Relaxed structures: TiAl

In TiAl, one Al atom in 16 was replaced by Fe, Co or Ag. All runs used one cell of 32 atoms, in which the atoms and the lattice relaxed.

TiAl (P4/mmm), relaxed in optPBE-vdW (VASP):
{"group": "P4/mmm", "cell": {"a": 2.824, "c": 4.086}, "sites": [["Al", "1d", 0.5, 0.5, 0.5], ["Ti", "1a", 0, 0, 0]]}

Fe substituting for Al in TiAl (P4/mmm), 1 in 16, relaxed in r2SCAN (our DFT code):
{"group": "I4/mmm", "cell": {"a": 11.23, "c": 8.035}, "sites": [["Al", "2a", 0, 0, 0], ["Al", "4c", 0, 0.5, 0], ["Al", "8h", 0.2462, 0.2462, 0], ["Al", "8i", 0, 0.2467, 0], ["Al", "8j", 0, 0.2485, 0.5], ["Fe", "2b", 0, 0, 0.5], ["Ti", "16k", 0.1257, 0.3743, 0.25], ["Ti", "16m", 0.122, 0.122, 0.2625]]}

Fe substituting for Al in TiAl (P4/mmm), 1 in 16, relaxed in PBEsol (our DFT code):
{"group": "I4/mmm", "cell": {"a": 11.157, "c": 7.994}, "sites": [["Al", "2b", 0, 0, 0.5], ["Al", "4c", 0, 0.5, 0], ["Al", "8h", 0.2463, 0.2463, 0.5], ["Al", "8i", 0, 0.2478, 0], ["Al", "8j", 0, 0.2471, 0.5], ["Fe", "2a", 0, 0, 0], ["Ti", "16k", 0.1258, 0.3742, 0.25], ["Ti", "16m", 0.1221, 0.1221, 0.2378]]}

Fe substituting for Al in TiAl (P4/mmm), 1 in 16, relaxed in optPBE-vdW (VASP):
{"group": "I4/mmm", "cell": {"a": 11.279, "c": 8.086}, "sites": [["Al", "2a", 0, 0, 0], ["Al", "4c", 0, 0.5, 0], ["Al", "8h", 0.2462, 0.2462, 0], ["Al", "8i", 0, 0.247, 0], ["Al", "8j", 0, 0.2482, 0.5], ["Fe", "2b", 0, 0, 0.5], ["Ti", "16k", 0.1257, 0.3743, 0.25], ["Ti", "16m", 0.1222, 0.1222, 0.2621]]}

Fe substituting for Al in TiAl (P4/mmm), 1 in 16, relaxed in HSE06 (our DFT code):
{"group": "I4/mmm", "cell": {"a": 11.218, "c": 8.036}, "sites": [["Al", "2a", 0, 0, 0], ["Al", "4c", 0, 0.5, 0], ["Al", "8h", 0.246, 0.246, 0], ["Al", "8i", 0, 0.246, 0], ["Al", "8j", 0, 0.2497, 0.5], ["Fe", "2b", 0, 0, 0.5], ["Ti", "16k", 0.1254, 0.3746, 0.25], ["Ti", "16m", 0.1215, 0.1215, 0.2639]]}

Co substituting for Al in TiAl (P4/mmm), 1 in 16, spin-polarized, relaxed in r2SCAN (our DFT code) (doubtful: the cells may be in different spin or electronic states, so their differences needn't come from the stated change):
{"group": "I4/mmm", "cell": {"a": 11.211, "c": 8.113}, "sites": [["Al", "2a", 0, 0, 0], ["Al", "4c", 0, 0.5, 0], ["Al", "8h", 0.2473, 0.2473, 0], ["Al", "8i", 0, 0.2476, 0], ["Al", "8j", 0, 0.248, 0.5], ["Co", "2b", 0, 0, 0.5], ["Ti", "16k", 0.1251, 0.3749, 0.25], ["Ti", "16m", 0.1225, 0.1225, 0.2597]]}

Co substituting for Al in TiAl (P4/mmm), 1 in 16, spin-polarized, relaxed in PBEsol (our DFT code):
{"group": "I4/mmm", "cell": {"a": 11.133, "c": 8.03}, "sites": [["Al", "2a", 0, 0, 0], ["Al", "4c", 0, 0.5, 0], ["Al", "8h", 0.2474, 0.2474, 0], ["Al", "8i", 0, 0.2482, 0], ["Al", "8j", 0, 0.2457, 0.5], ["Co", "2b", 0, 0, 0.5], ["Ti", "16k", 0.1255, 0.3745, 0.25], ["Ti", "16m", 0.1231, 0.1231, 0.2577]]}

Co substituting for Al in TiAl (P4/mmm), 1 in 16, spin-polarized, relaxed in optPBE-vdW (VASP):
{"group": "I4/mmm", "cell": {"a": 11.261, "c": 8.117}, "sites": [["Al", "2b", 0, 0, 0.5], ["Al", "4c", 0, 0.5, 0], ["Al", "8h", 0.2475, 0.2475, 0.5], ["Al", "8i", 0, 0.2463, 0], ["Al", "8j", 0, 0.2482, 0.5], ["Co", "2a", 0, 0, 0], ["Ti", "16k", 0.1255, 0.3745, 0.25], ["Ti", "16m", 0.1232, 0.1232, 0.2426]]}

Co substituting for Al in TiAl (P4/mmm), 1 in 16, spin-polarized, relaxed in HSE06 (our DFT code) (doubtful: the cells may be in different spin or electronic states, so their differences needn't come from the stated change):
{"group": "I4/mmm", "cell": {"a": 11.202, "c": 8.182}, "sites": [["Al", "2b", 0, 0, 0.5], ["Al", "4c", 0, 0.5, 0], ["Al", "8h", 0.2478, 0.2478, 0.5], ["Al", "8i", 0, 0.2467, 0], ["Al", "8j", 0, 0.247, 0.5], ["Co", "2a", 0, 0, 0], ["Ti", "16k", 0.1256, 0.3744, 0.25], ["Ti", "16m", 0.1229, 0.1229, 0.2412]]}

Ag substituting for Al in TiAl (P4/mmm), 1 in 16, relaxed in r2SCAN (our DFT code):
{"group": "I4/mmm", "cell": {"a": 11.229, "c": 8.166}, "sites": [["Ag", "2b", 0, 0, 0.5], ["Al", "2a", 0, 0, 0], ["Al", "4c", 0, 0.5, 0], ["Al", "8h", 0.2485, 0.2485, 0.5], ["Al", "8i", 0, 0.2515, 0], ["Al", "8j", 0, 0.2472, 0.5], ["Ti", "16k", 0.1247, 0.3753, 0.25], ["Ti", "16m", 0.1263, 0.1263, 0.2428]]}

Ag substituting for Al in TiAl (P4/mmm), 1 in 16, relaxed in PBEsol (our DFT code):
{"group": "I4/mmm", "cell": {"a": 11.141, "c": 8.142}, "sites": [["Ag", "2b", 0, 0, 0.5], ["Al", "2a", 0, 0, 0], ["Al", "4c", 0, 0.5, 0], ["Al", "8h", 0.248, 0.248, 0.5], ["Al", "8i", 0, 0.2519, 0], ["Al", "8j", 0, 0.2458, 0.5], ["Ti", "16k", 0.1247, 0.3753, 0.25], ["Ti", "16m", 0.1264, 0.1264, 0.2413]]}

Ag substituting for Al in TiAl (P4/mmm), 1 in 16, relaxed in optPBE-vdW (VASP):
{"group": "I4/mmm", "cell": {"a": 11.274, "c": 8.227}, "sites": [["Ag", "2b", 0, 0, 0.5], ["Al", "2a", 0, 0, 0], ["Al", "4c", 0, 0.5, 0], ["Al", "8h", 0.248, 0.248, 0.5], ["Al", "8i", 0, 0.2519, 0], ["Al", "8j", 0, 0.2471, 0.5], ["Ti", "16k", 0.1247, 0.3753, 0.25], ["Ti", "16m", 0.1265, 0.1265, 0.2415]]}

Ag substituting for Al in TiAl (P4/mmm), 1 in 16, relaxed in HSE06 (our DFT code):
{"group": "I4/mmm", "cell": {"a": 11.221, "c": 8.17}, "sites": [["Ag", "2b", 0, 0, 0.5], ["Al", "2a", 0, 0, 0], ["Al", "4c", 0, 0.5, 0], ["Al", "8h", 0.2487, 0.2487, 0.5], ["Al", "8i", 0, 0.2512, 0], ["Al", "8j", 0, 0.2472, 0.5], ["Ti", "16k", 0.1248, 0.3752, 0.25], ["Ti", "16m", 0.1261, 0.1261, 0.2427]]}
